Computed properties of MgAgSe2O6 (C2/m)

The starting structure is a calculated one from the Open Quantum Materials Database.

How was it computed?
r2SCAN: meta-GGA DFT (our DFT code), gave the structure
HSE06: hybrid DFT (our DFT code), relaxed for itself
PBEsol: plane-wave DFT (our DFT code), relaxed for itself

Computing times, on virtual CPUs of a shared AMD EPYC server
Method | k-points | One run
r2SCAN (our DFT code) | 7×7×5 | 76 s on 1 CPU
PBEsol (our DFT code) | 7×7×5 | 48 s on 1 CPU
rMS-RPBEl (VASP) | 7×7×5 | not given
r2SCAN+D3(BJ) (our DFT code) | 7×7×5 | 32 s on 1 CPU
HSE06 (our DFT code) | 7×7×5 | 49 s on 6 CPUs
One run is the wall time to compute the 10-atom cell from scratch, at fixed geometry with those k-points, plus any analysis of its bands, orbitals and charges, which differs between methods.

HSE06 tends to make a metal's bands too wide and its moments too large, so a GGA is often nearer to measurement. The density of states is a broadened average over interpolated bands, and can be 20% or more from the value at the Fermi level itself.

Where are the atoms?
The crystal is monoclinic (C2/m). Its primitive cell in extended XYZ format, in Å:
10
Lattice="4.1684 -2.7209 -0.0006 4.1684 2.7209 -0.0006 -0.4637 0 6.4625" pbc="T T T"
O 1.762 0 3.564
O 6.111 0 2.898
O 4.193 -1.317 1.622
O 3.68 1.317 4.839
O 3.68 -1.317 4.839
O 4.193 1.317 1.622
Mg -0.232 0 3.231
Se 2.552 0 4.998
Se 5.321 0 1.463
Ag 0 0 0

What does the calculation predict?
Property | r2SCAN | HSE06 | PBEsol
Formation energy (eV/atom) | −1.111 | −0.968 | −1.071
Volume per atom (Å³) | 14.66 | 14.98 | 14.64
Bulk modulus (GPa) | n/a | n/a | 48
Density of states within 0.4 eV of E_F (states/eV per atom) | 0.21 | 0.17 | 0.21
Shear modulus (GPa) | n/a | n/a | 20
Debye temperature from elasticity (K) | n/a | n/a | 290

It has no band gap in r2SCAN, and the states at the Fermi level are mainly O p and Ag d. It has none in HSE06 either.

What is known of its stability?
At 0 K, r2SCAN finds no imaginary vibration at the zone centre, though the machine-learned potential SevenNet-l3i5 finds it unstable, with imaginary vibration in a supercell of 80 atoms (down to 103i cm⁻¹).